Relaxed structures: LaFeO3

The amount of Cd in LaFeO3 was varied, by putting it in place of one La atom in cells of 40 and 20 atoms. In each cell the atoms and the lattice relaxed.

Cd substituting for La in LaFeO3 (R-3c), 12.5% Cd, spin-polarized, relaxed in PBEsol (VASP):
{"group": "R32", "cell": {"a": 10.839, "c": 13.074}, "sites": [["Cd", "3a", 0, 0, 0], ["Fe", "6c", 0, 0, 0.2492], ["Fe", "18f", 0.0034, 0.5023, 0.7501], ["La", "3b", 0, 0, 0.5], ["La", "9d", 0, 0.4996, 0], ["La", "9e", 0, 0.5014, 0.5], ["O", "9d", 0, 0.2148, 0], ["O", "9d", 0, 0.7218, 0], ["O", "9e", 0, 0.2759, 0.5], ["O", "9e", 0, 0.7746, 0.5], ["O", "18f", 0.0598, 0.1683, 0.6654], ["O", "18f", 0.0609, 0.89, 0.1715]]}

Cd substituting for La in LaFeO3 (R-3c), 25% Cd, spin-polarized, relaxed in PBEsol (VASP):
{"group": "R32", "cell": {"a": 5.386, "c": 26.165}, "sites": [["Cd", "3a", 0, 0, 0], ["Fe", "6c", 0, 0, 0.1243], ["Fe", "6c", 0, 0, 0.3751], ["La", "3b", 0, 0, 0.5], ["La", "6c", 0, 0, 0.253], ["O", "9d", 0, 0.421, 0], ["O", "9e", 0, 0.4566, 0.5], ["O", "18f", 0.0076, 0.5525, 0.2487]]}
